Relaxed structures: WSTe

In a sheet of WSTe, one Te atom in 12 was replaced by As, Sb or Bi. All runs used one cell of 36 atoms, in which the atoms and the in-plane lattice relaxed.

A sheet of WSTe, relaxed in r2SCAN:
36
Lattice="0 -11.5949 0 10.1076 5.7975 0 0 0 16.7743" pbc="T T F"
Te 1.685 -10.614 6.548
Te 1.685 -4.816 6.548
Te 5.054 -4.816 6.548
Te 8.423 -4.816 6.548
Te 5.054 0.981 6.548
Te 8.423 0.981 6.548
S 0 -7.741 6.86
S 3.369 -7.741 6.86
S 0 -1.943 6.86
S 3.369 -1.943 6.86
S 6.738 -1.943 6.86
S 6.738 3.854 6.86
W 1.685 -8.6 8.387
W 5.054 -8.6 8.387
W 0 -5.891 8.387
W 3.369 -5.891 8.387
W 6.738 -5.891 8.387
W 1.685 -2.802 8.387
W 5.054 -2.802 8.387
W 8.423 -2.802 8.387
W 0 -0.094 8.387
W 3.369 -0.094 8.387
W 6.738 -0.094 8.387
W 8.423 2.995 8.387
S 0 -7.741 9.915
S 3.369 -7.741 9.915
S 0 -1.943 9.915
S 3.369 -1.943 9.915
S 6.738 -1.943 9.915
S 6.738 3.854 9.915
Te 1.685 -10.614 10.227
Te 1.685 -4.816 10.227
Te 5.054 -4.816 10.227
Te 8.423 -4.816 10.227
Te 5.054 0.981 10.227
Te 8.423 0.981 10.227

A sheet of WSTe, relaxed in PBEsol:
36
Lattice="0 -11.4073 0 9.9711 5.7036 0 0 0 16.7743" pbc="T T F"
Te 1.662 -10.443 6.53
Te 1.662 -4.739 6.53
Te 4.986 -4.739 6.53
Te 8.309 -4.739 6.53
Te 4.986 0.965 6.53
Te 8.309 0.965 6.53
S 0 -7.615 6.853
S 3.324 -7.615 6.853
S 0 -1.912 6.853
S 3.324 -1.912 6.853
S 6.647 -1.912 6.853
S 6.647 3.792 6.853
W 1.662 -8.469 8.387
W 4.986 -8.469 8.387
W 0 -5.786 8.387
W 3.324 -5.786 8.387
W 6.647 -5.786 8.387
W 1.662 -2.765 8.387
W 4.986 -2.765 8.387
W 8.309 -2.765 8.387
W 0 -0.082 8.387
W 3.324 -0.082 8.387
W 6.647 -0.082 8.387
W 8.309 2.938 8.387
S 0 -7.615 9.921
S 3.324 -7.615 9.921
S 0 -1.912 9.921
S 3.324 -1.912 9.921
S 6.647 -1.912 9.921
S 6.647 3.792 9.921
Te 1.662 -10.443 10.245
Te 1.662 -4.739 10.245
Te 4.986 -4.739 10.245
Te 8.309 -4.739 10.245
Te 4.986 0.965 10.245
Te 8.309 0.965 10.245

A sheet of WSTe, relaxed in r2SCAN+rVV10:
36
Lattice="0 -11.5323 0 10.0594 5.7662 0 0 0 16.7743" pbc="T T F"
Te 1.677 -10.557 6.542
Te 1.677 -4.791 6.542
Te 5.03 -4.791 6.542
Te 8.383 -4.791 6.542
Te 5.03 0.975 6.542
Te 8.383 0.975 6.542
S 0 -7.698 6.857
S 3.353 -7.698 6.857
S 0 -1.932 6.857
S 3.353 -1.932 6.857
S 6.706 -1.932 6.857
S 6.706 3.834 6.857
W 1.677 -8.558 8.387
W 5.03 -8.558 8.387
W 0 -5.855 8.387
W 3.353 -5.855 8.387
W 6.706 -5.855 8.387
W 1.677 -2.791 8.387
W 5.03 -2.791 8.387
W 8.383 -2.791 8.387
W 0 -0.089 8.387
W 3.353 -0.089 8.387
W 6.706 -0.089 8.387
W 8.383 2.975 8.387
S 0 -7.698 9.918
S 3.353 -7.698 9.918
S 0 -1.932 9.918
S 3.353 -1.932 9.918
S 6.706 -1.932 9.918
S 6.706 3.834 9.918
Te 1.677 -10.557 10.233
Te 1.677 -4.791 10.233
Te 5.03 -4.791 10.233
Te 8.383 -4.791 10.233
Te 5.03 0.975 10.233
Te 8.383 0.975 10.233

As substituting for Te in a sheet of WSTe, 1 in 12, relaxed in r2SCAN:
36
Lattice="0 -11.5767 0 10.0713 5.7883 0 0 0 16.7743" pbc="T T F"
Te 1.679 -10.596 6.464
Te 1.679 -4.818 6.569
Te 5.037 -4.808 6.574
Te 8.389 -4.803 6.562
Te 5.039 0.985 6.562
Te 8.391 0.981 6.574
S 3.368 -7.731 6.855
S -0.001 -1.947 6.852
S 3.358 -1.947 6.852
S 6.707 -1.936 6.869
S 10.061 -1.942 6.855
S 6.721 3.853 6.869
W 1.679 -8.627 8.355
W 5.039 -8.574 8.399
W 3.358 -5.904 8.405
W 6.721 -5.888 8.412
W 1.679 -2.781 8.387
W 5.032 -2.784 8.404
W 8.389 -2.785 8.399
W 0.054 -0.079 8.362
W 3.303 -0.079 8.362
W 6.707 -0.1 8.412
W 10.07 -0.116 8.405
W 8.396 3.004 8.404
S 0.028 -7.767 9.922
S 3.329 -7.767 9.922
S 0.019 -1.904 9.923
S 3.338 -1.904 9.923
S 6.712 -1.942 9.944
S 6.717 3.846 9.944
As 1.679 -10.586 10.026
Te 1.679 -4.803 10.233
Te 5.039 -4.806 10.247
Te 8.458 -4.813 10.224
Te 4.971 0.976 10.224
Te 8.39 0.982 10.247

As substituting for Te in a sheet of WSTe, 1 in 12, relaxed in PBEsol:
36
Lattice="0 -11.3852 0 9.9334 5.6926 0 0 0 16.7743" pbc="T T F"
Te 1.656 -10.423 6.449
Te 1.656 -4.738 6.549
Te 8.273 -4.728 6.54
Te 4.971 0.965 6.54
Te 4.967 -4.729 6.554
Te 8.277 0.964 6.554
S 3.317 -7.6 6.847
S 3.315 -1.913 6.846
S 9.928 -1.908 6.847
S 9.929 3.78 6.846
S 6.621 -1.904 6.865
S 6.624 3.788 6.865
W 1.656 -8.499 8.357
W 4.961 -8.445 8.396
W 3.313 -5.793 8.405
W 6.629 -5.777 8.411
W 8.284 -2.753 8.396
W 1.656 -2.744 8.386
W 4.962 -2.749 8.404
W 0.053 -0.063 8.363
W 3.258 -0.063 8.363
W 6.615 -0.084 8.411
W 9.931 -0.101 8.405
W 8.282 2.944 8.404
S 0.032 -7.638 9.929
S 3.279 -7.638 9.929
S 0.018 -1.871 9.928
S 3.293 -1.871 9.928
S 6.626 -1.912 9.946
S 6.618 3.781 9.946
As 1.656 -10.413 10.065
Te 8.344 -4.737 10.243
Te 4.901 0.956 10.243
Te 1.656 -4.721 10.251
Te 4.97 -4.727 10.265
Te 8.274 0.965 10.265

As substituting for Te in a sheet of WSTe, 1 in 12, relaxed in r2SCAN+rVV10:
36
Lattice="0 -11.5146 0 10.0234 5.7573 0 0 0 16.7743" pbc="T T F"
Te 1.671 -10.539 6.46
Te 1.671 -4.793 6.563
Te 5.013 -4.782 6.569
Te 8.349 -4.778 6.556
Te 5.016 0.979 6.556
Te 8.351 0.975 6.569
S -0.001 -1.936 6.848
S 3.342 -1.936 6.848
S 3.351 -7.688 6.852
S 6.676 -1.925 6.866
S 10.014 -1.931 6.852
S 6.689 3.832 6.866
W 1.671 -8.585 8.356
W 5.014 -8.532 8.398
W 3.342 -5.867 8.405
W 6.689 -5.852 8.411
W 1.671 -2.771 8.387
W 5.007 -2.773 8.404
W 8.351 -2.775 8.398
W 0.053 -0.074 8.362
W 3.288 -0.074 8.362
W 6.675 -0.095 8.411
W 10.022 -0.11 8.405
W 8.357 2.984 8.404
S 0.029 -7.725 9.925
S 3.313 -7.725 9.925
S 0.019 -1.893 9.926
S 3.322 -1.893 9.926
S 6.681 -1.932 9.946
S 6.684 3.825 9.946
As 1.671 -10.53 10.035
Te 1.671 -4.777 10.238
Te 8.418 -4.788 10.23
Te 4.947 0.969 10.23
Te 5.015 -4.781 10.252
Te 8.35 0.976 10.252

Sb substituting for Te in a sheet of WSTe, 1 in 12, relaxed in r2SCAN:
36
Lattice="0 -11.604 0 10.0771 5.802 0 0 0 16.7743" pbc="T T F"
Te 1.68 -10.614 6.492
Te 1.68 -4.824 6.551
Te 5.047 -4.823 6.555
Te 8.408 -4.821 6.558
Te 5.028 0.981 6.558
Te 8.39 0.979 6.555
S 3.369 -1.955 6.838
S 10.067 3.847 6.838
S 3.368 -7.745 6.856
S 6.715 -1.941 6.868
S 10.068 -1.943 6.856
S 6.721 3.861 6.868
W 1.68 -8.632 8.372
W 5.031 -8.59 8.392
W -0.001 -5.904 8.39
W 3.36 -5.904 8.39
W 6.728 -5.898 8.397
W 1.68 -2.785 8.372
W 5.032 -2.802 8.392
W 8.405 -2.788 8.392
W 0.064 -0.109 8.359
W 3.295 -0.109 8.359
W 6.708 -0.096 8.397
W 8.404 3 8.392
S 0.016 -7.759 9.914
S 3.343 -7.759 9.914
S 0.016 -1.933 9.911
S 3.343 -1.933 9.911
S 6.713 -1.945 9.922
S 6.723 3.857 9.922
Te 1.68 -4.805 10.217
Te 5.044 -4.822 10.234
Te 8.457 -4.825 10.214
Te 4.979 0.977 10.214
Te 8.392 0.98 10.234
Sb 1.68 -10.591 10.336

Sb substituting for Te in a sheet of WSTe, 1 in 12, relaxed in PBEsol:
36
Lattice="0 -11.4156 0 9.9239 5.7078 0 0 0 16.7743" pbc="T T F"
Te 1.654 -10.443 6.461
Te 1.654 -4.749 6.526
Te 4.973 -4.746 6.537
Te 8.283 -4.743 6.538
Te 4.949 0.964 6.538
Te 8.259 0.961 6.537
S 3.314 -7.614 6.848
S 3.319 -1.923 6.832
S 9.918 -1.906 6.848
S 9.912 3.785 6.832
S 6.615 -1.91 6.862
S 6.617 3.798 6.862
W 1.654 -8.503 8.368
W 4.949 -8.46 8.392
W 0 -5.793 8.39
W 3.308 -5.793 8.39
W 6.631 -5.791 8.399
W 1.654 -2.757 8.371
W 4.956 -2.768 8.392
W 8.282 -2.753 8.392
W 0.071 -0.096 8.356
W 3.237 -0.096 8.356
W 6.601 -0.083 8.399
W 8.275 2.94 8.392
S 0.022 -7.631 9.92
S 3.286 -7.631 9.92
S 0.02 -1.902 9.917
S 3.288 -1.902 9.917
S 6.612 -1.914 9.929
S 6.62 3.793 9.929
Te 1.654 -4.729 10.241
Te 8.336 -4.747 10.237
Te 4.896 0.961 10.237
Te 4.97 -4.745 10.254
Te 8.262 0.963 10.254
Sb 1.654 -10.419 10.369

Sb substituting for Te in a sheet of WSTe, 1 in 12, relaxed in r2SCAN+rVV10:
36
Lattice="0 -11.5407 0 10.0251 5.7703 0 0 0 16.7743" pbc="T T F"
Te 1.671 -10.557 6.482
Te 1.671 -4.799 6.543
Te 5.021 -4.798 6.55
Te 8.346 0.973 6.55
Te 8.365 -4.794 6.551
Te 5.002 0.976 6.551
S 3.352 -1.943 6.835
S 10.015 3.827 6.835
S 3.35 -7.702 6.852
S 6.681 -1.931 6.865
S 10.017 -1.931 6.852
S 6.686 3.84 6.865
W 1.671 -8.59 8.371
W 5.003 -8.547 8.392
W 0.001 -5.866 8.39
W 3.341 -5.866 8.39
W 6.695 -5.861 8.398
W 1.671 -2.776 8.372
W 5.007 -2.791 8.392
W 8.363 -2.777 8.392
W 0.065 -0.103 8.358
W 3.276 -0.103 8.358
W 6.672 -0.091 8.398
W 8.36 2.979 8.392
S 0.018 -7.715 9.917
S 3.324 -7.715 9.917
S 0.017 -1.922 9.914
S 3.325 -1.922 9.914
S 6.679 -1.934 9.925
S 6.688 3.836 9.925
Te 1.671 -4.78 10.225
Te 5.019 -4.796 10.239
Te 8.415 -4.799 10.222
Te 4.952 0.972 10.222
Te 8.348 0.974 10.239
Sb 1.671 -10.534 10.345

Bi substituting for Te in a sheet of WSTe, 1 in 12, spin-polarized, relaxed in r2SCAN:
36
Lattice="0 -11.6206 0 10.0527 5.8103 0 0 0 16.7743" pbc="T T F"
Te 1.675 -10.623 6.492
Te 1.675 -4.839 6.536
Te 5.043 -4.832 6.55
Te 8.395 -4.829 6.554
Te 5.009 0.982 6.554
Te 8.361 0.978 6.55
S 3.36 -1.958 6.837
S 10.044 3.852 6.837
S 3.359 -7.748 6.85
S 6.703 -1.944 6.864
S 10.045 -1.938 6.85
S 6.701 3.867 6.864
W 1.675 -8.626 8.366
W 5.014 -8.604 8.39
W 3.355 -5.904 8.384
W 6.721 -5.909 8.395
W 1.675 -2.814 8.367
W 5.027 -2.812 8.387
W 8.389 -2.793 8.39
W 0.069 -0.116 8.351
W 3.282 -0.116 8.351
W 6.683 -0.099 8.395
W 10.049 -0.094 8.384
W 8.377 2.998 8.387
S 0.015 -7.756 9.911
S 3.336 -7.756 9.911
S 0.021 -1.946 9.901
S 3.33 -1.946 9.901
S 6.697 -1.948 9.92
S 6.707 3.862 9.92
Te 1.675 -4.821 10.219
Te 5.038 -4.828 10.23
Te 8.447 -4.827 10.218
Te 4.957 0.983 10.218
Te 8.365 0.982 10.23
Bi 1.675 -10.595 10.473

Bi substituting for Te in a sheet of WSTe, 1 in 12, spin-polarized, relaxed in PBEsol:
36
Lattice="0 -11.4321 0 9.9144 5.7161 0 0 0 16.7743" pbc="T T F"
Te 1.652 -10.454 6.471
Te 1.652 -4.76 6.517
Te 4.972 -4.754 6.531
Te 8.28 -4.752 6.536
Te 4.94 0.965 6.536
Te 8.247 0.962 6.531
S 3.31 -7.622 6.843
S 3.313 -1.925 6.832
S 9.909 -1.906 6.843
S 9.906 3.791 6.832
S 6.612 -1.912 6.855
S 6.607 3.804 6.855
W 1.652 -8.499 8.365
W 4.945 -8.473 8.389
W 3.308 -5.798 8.384
W 6.628 -5.802 8.393
W 1.652 -2.778 8.368
W 4.958 -2.775 8.387
W 8.275 -2.757 8.389
W 0.069 -0.101 8.354
W 3.236 -0.101 8.354
W 6.592 -0.086 8.393
W 9.911 -0.082 8.384
W 8.261 2.941 8.387
S 0.017 -7.631 9.918
S 3.288 -7.631 9.918
S 0.02 -1.915 9.909
S 3.284 -1.915 9.909
S 6.606 -1.916 9.926
S 6.613 3.8 9.926
Te 4.969 -4.75 10.248
Te 1.652 -4.744 10.238
Te 8.327 -4.749 10.237
Te 4.892 0.967 10.237
Te 8.251 0.966 10.248
Bi 1.652 -10.431 10.494

Bi substituting for Te in a sheet of WSTe, 1 in 12, spin-polarized, relaxed in r2SCAN+rVV10:
36
Lattice="0 -11.5581 0 10.0023 5.779 0 0 0 16.7743" pbc="T T F"
Te 1.667 -10.567 6.484
Te 1.667 -4.813 6.528
Te 5.018 -4.807 6.546
Te 8.353 -4.803 6.547
Te 4.984 0.976 6.547
Te 8.318 0.972 6.546
S 3.341 -7.706 6.847
S 3.343 -1.947 6.834
S 9.995 -1.927 6.847
S 9.994 3.832 6.834
S 6.67 -1.933 6.86
S 6.667 3.846 6.86
W 1.667 -8.586 8.366
W 4.988 -8.562 8.39
W 3.336 -5.868 8.384
W 6.689 -5.873 8.395
W 1.667 -2.804 8.367
W 5.002 -2.8 8.387
W 8.348 -2.783 8.39
W 0.069 -0.109 8.351
W 3.265 -0.109 8.351
W 6.647 -0.094 8.395
W 10 -0.089 8.384
W 8.334 2.979 8.387
S 0.016 -7.714 9.914
S 3.318 -7.714 9.914
S 0.022 -1.935 9.904
S 3.312 -1.935 9.904
S 6.664 -1.938 9.924
S 6.672 3.842 9.924
Te 1.667 -4.795 10.226
Te 5.013 -4.802 10.235
Te 8.405 -4.801 10.226
Te 4.931 0.978 10.226
Te 8.323 0.977 10.235
Bi 1.667 -10.54 10.479
